Relaxed structures: WFe3Si2

A uniaxial stress strained WFe3Si2 along [100]. Positive strain is tensile. Indices refer to the conventional cell of the ordered crystal (P4/mmm). The atoms and the rest of the lattice relaxed, so that the only stress is the imposed one.

WFe3Si2 (P4/mmm), relaxed in PBEsol:
{"group": "P4/mmm", "cell": {"a": 2.715, "c": 8.967}, "sites": [["Fe", "1d", 0.5, 0.5, 0.5], ["Fe", "2h", 0.5, 0.5, 0.1984], ["Si", "2g", 0, 0, 0.3448], ["W", "1a", 0, 0, 0]]}

WFe3Si2 (P4/mmm), relaxed in HSE06:
{"group": "P4/mmm", "cell": {"a": 2.7, "c": 8.944}, "sites": [["Fe", "1d", 0.5, 0.5, 0.5], ["Fe", "2h", 0.5, 0.5, 0.2007], ["Si", "2g", 0, 0, 0.3449], ["W", "1a", 0, 0, 0]]}

WFe3Si2 (P4/mmm), relaxed in HSE12:
{"group": "P4/mmm", "cell": {"a": 2.692, "c": 8.924}, "sites": [["Fe", "1d", 0.5, 0.5, 0.5], ["Fe", "2h", 0.5, 0.5, 0.2011], ["Si", "2g", 0, 0, 0.3451], ["W", "1a", 0, 0, 0]]}

WFe3Si2 (P4/mmm), -0.75% uniaxial strain along [100], relaxed in r2SCAN:
{"group": "Pmmm", "cell": {"a": 2.697, "b": 2.72, "c": 8.999}, "sites": [["Fe", "1h", 0.5, 0.5, 0.5], ["Fe", "2t", 0.5, 0.5, 0.1994], ["Si", "2q", 0, 0, 0.3455], ["W", "1a", 0, 0, 0]]}

WFe3Si2 (P4/mmm), -0.75% uniaxial strain along [100], relaxed in PBEsol:
{"group": "Pmmm", "cell": {"a": 2.695, "b": 2.717, "c": 8.995}, "sites": [["Fe", "1h", 0.5, 0.5, 0.5], ["Fe", "2t", 0.5, 0.5, 0.1985], ["Si", "2q", 0, 0, 0.3449], ["W", "1a", 0, 0, 0]]}

WFe3Si2 (P4/mmm), -0.75% uniaxial strain along [100], relaxed in HSE06:
{"group": "Pmmm", "cell": {"a": 2.679, "b": 2.704, "c": 8.967}, "sites": [["Fe", "1h", 0.5, 0.5, 0.5], ["Fe", "2t", 0.5, 0.5, 0.2009], ["Si", "2q", 0, 0, 0.345], ["W", "1a", 0, 0, 0]]}

WFe3Si2 (P4/mmm), -0.75% uniaxial strain along [100], relaxed in HSE12:
{"group": "Pmmm", "cell": {"a": 2.672, "b": 2.697, "c": 8.945}, "sites": [["Fe", "1h", 0.5, 0.5, 0.5], ["Fe", "2t", 0.5, 0.5, 0.2013], ["Si", "2q", 0, 0, 0.3452], ["W", "1a", 0, 0, 0]]}

WFe3Si2 (P4/mmm), +0.75% uniaxial strain along [100], relaxed in r2SCAN:
{"group": "Pmmm", "cell": {"a": 2.715, "b": 2.738, "c": 8.951}, "sites": [["Fe", "1h", 0.5, 0.5, 0.5], ["Fe", "2t", 0.5, 0.5, 0.1992], ["Si", "2q", 0, 0, 0.3453], ["W", "1a", 0, 0, 0]]}

WFe3Si2 (P4/mmm), +0.75% uniaxial strain along [100], relaxed in PBEsol:
{"group": "Pmmm", "cell": {"a": 2.713, "b": 2.735, "c": 8.94}, "sites": [["Fe", "1h", 0.5, 0.5, 0.5], ["Fe", "2t", 0.5, 0.5, 0.1983], ["Si", "2q", 0, 0, 0.3447], ["W", "1a", 0, 0, 0]]}

WFe3Si2 (P4/mmm), +0.75% uniaxial strain along [100], relaxed in HSE06:
{"group": "Pmmm", "cell": {"a": 2.696, "b": 2.719, "c": 8.925}, "sites": [["Fe", "1h", 0.5, 0.5, 0.5], ["Fe", "2t", 0.5, 0.5, 0.2006], ["Si", "2q", 0, 0, 0.3448], ["W", "1a", 0, 0, 0]]}

WFe3Si2 (P4/mmm), +0.75% uniaxial strain along [100], relaxed in HSE12:
{"group": "Pmmm", "cell": {"a": 2.688, "b": 2.713, "c": 8.905}, "sites": [["Fe", "1h", 0.5, 0.5, 0.5], ["Fe", "2t", 0.5, 0.5, 0.201], ["Si", "2q", 0, 0, 0.345], ["W", "1a", 0, 0, 0]]}

WFe3Si2 (P4/mmm), +1.5% uniaxial strain along [100], relaxed in r2SCAN:
{"group": "Pmmm", "cell": {"a": 2.712, "b": 2.758, "c": 8.927}, "sites": [["Fe", "1h", 0.5, 0.5, 0.5], ["Fe", "2t", 0.5, 0.5, 0.199], ["Si", "2q", 0, 0, 0.3452], ["W", "1a", 0, 0, 0]]}

WFe3Si2 (P4/mmm), +1.5% uniaxial strain along [100], relaxed in PBEsol:
{"group": "Pmmm", "cell": {"a": 2.71, "b": 2.756, "c": 8.915}, "sites": [["Fe", "1h", 0.5, 0.5, 0.5], ["Fe", "2t", 0.5, 0.5, 0.1982], ["Si", "2q", 0, 0, 0.3446], ["W", "1a", 0, 0, 0]]}

WFe3Si2 (P4/mmm), +1.5% uniaxial strain along [100], relaxed in HSE06:
{"group": "Pmmm", "cell": {"a": 2.692, "b": 2.74, "c": 8.904}, "sites": [["Fe", "1h", 0.5, 0.5, 0.5], ["Fe", "2t", 0.5, 0.5, 0.2004], ["Si", "2q", 0, 0, 0.3447], ["W", "1a", 0, 0, 0]]}

WFe3Si2 (P4/mmm), +1.5% uniaxial strain along [100], relaxed in HSE12:
{"group": "Pmmm", "cell": {"a": 2.684, "b": 2.733, "c": 8.886}, "sites": [["Fe", "1h", 0.5, 0.5, 0.5], ["Fe", "2t", 0.5, 0.5, 0.2009], ["Si", "2q", 0, 0, 0.3449], ["W", "1a", 0, 0, 0]]}

WFe3Si2 (P4/mmm), +1.5% uniaxial strain along [100], other dimensions held, relaxed in r2SCAN:
{"group": "Pmmm", "cell": {"a": 2.717, "b": 2.758, "c": 8.975}, "sites": [["Fe", "1h", 0.5, 0.5, 0.5], ["Fe", "2t", 0.5, 0.5, 0.1991], ["Si", "2q", 0, 0, 0.3452], ["W", "1a", 0, 0, 0]]}

WFe3Si2 (P4/mmm), +1.5% uniaxial strain along [100], other dimensions held, relaxed in PBEsol:
{"group": "Pmmm", "cell": {"a": 2.715, "b": 2.756, "c": 8.967}, "sites": [["Fe", "1h", 0.5, 0.5, 0.5], ["Fe", "2t", 0.5, 0.5, 0.1983], ["Si", "2q", 0, 0, 0.3446], ["W", "1a", 0, 0, 0]]}

WFe3Si2 (P4/mmm), +1.5% uniaxial strain along [100], other dimensions held, relaxed in HSE06:
{"group": "Pmmm", "cell": {"a": 2.699, "b": 2.74, "c": 8.947}, "sites": [["Fe", "1h", 0.5, 0.5, 0.5], ["Fe", "2t", 0.5, 0.5, 0.2006], ["Si", "2q", 0, 0, 0.3447], ["W", "1a", 0, 0, 0]]}

WFe3Si2 (P4/mmm), +1.5% uniaxial strain along [100], other dimensions held, relaxed in HSE12:
{"group": "Pmmm", "cell": {"a": 2.692, "b": 2.733, "c": 8.924}, "sites": [["Fe", "1h", 0.5, 0.5, 0.5], ["Fe", "2t", 0.5, 0.5, 0.2009], ["Si", "2q", 0, 0, 0.3449], ["W", "1a", 0, 0, 0]]}
